Relaxed structures: Sn6SiO8

In Sn6SiO8, a fraction x of the O atoms was replaced by S. Every composition used one cell of 15 atoms with 8 of these sites, and the atoms and the lattice relaxed.

Sn6SiO8 (F-43m), relaxed in r2SCAN+rVV10:
{"group": "F-43m", "cell": {"a": 10.283}, "sites": [["O", "16e", 0.1045, 0.1045, 0.1045], ["O", "16e", 0.1575, 0.1575, 0.8425], ["Si", "4d", 0.25, 0.25, 0.75], ["Sn", "24f", 0, 0, 0.2426]]}

Sn6SiO8 (F-43m), relaxed in rVV10:
{"group": "F-43m", "cell": {"a": 10.456}, "sites": [["O", "16e", 0.1061, 0.1061, 0.1061], ["O", "16e", 0.1581, 0.1581, 0.8419], ["Si", "4d", 0.25, 0.25, 0.75], ["Sn", "24f", 0, 0, 0.243]]}

Sn6SiS2O6 (R3m), unstable to distortion according to a learned potential, relaxed in rVV10:
{"group": "R3m", "cell": {"a": 7.443, "c": 20.501}, "sites": [["O", "9b", 0.0619, 0.5309, 0.6362], ["O", "9b", 0.0893, 0.5446, 0.3767], ["S", "3a", 0, 0, 0.1373], ["S", "3a", 0, 0, 0.839], ["Si", "3a", 0, 0, 0.7351], ["Sn", "9b", 0.0026, 0.5013, 0.263], ["Sn", "9b", 0.173, 0.3459, 0.0702]]}

Sn6SiS4O4 (F-43m), unstable to distortion according to a learned potential, relaxed in rVV10:
{"group": "F-43m", "cell": {"a": 10.904}, "sites": [["O", "16e", 0.1609, 0.1609, 0.8391], ["S", "16e", 0.1394, 0.1394, 0.1394], ["Si", "4d", 0.25, 0.25, 0.75], ["Sn", "24f", 0, 0, 0.2623]]}

Sn6SiS6O2 (Imm2), unstable to distortion according to a learned potential, relaxed in rVV10:
{"group": "Imm2", "cell": {"a": 8.099, "b": 9.093, "c": 10.519}, "sites": [["O", "4c", 0.1698, 0.5, 0.6371], ["S", "4c", 0.2409, 0.5, 0.3528], ["S", "4d", 0, 0.2234, 0.1564], ["S", "4d", 0, 0.301, 0.8317], ["Si", "2b", 0, 0.5, 0.7246], ["Sn", "2a", 0, 0, 0.3032], ["Sn", "2a", 0, 0, 0.7061], ["Sn", "8e", 0.232, 0.2873, 0.515]]}

Sn6SiS8 (F-43m), unstable to distortion according to a learned potential, relaxed in rVV10:
{"group": "F-43m", "cell": {"a": 12.348}, "sites": [["S", "16e", 0.1208, 0.1208, 0.1208], ["S", "16e", 0.151, 0.151, 0.849], ["Si", "4d", 0.25, 0.25, 0.75], ["Sn", "24f", 0, 0, 0.2482]]}
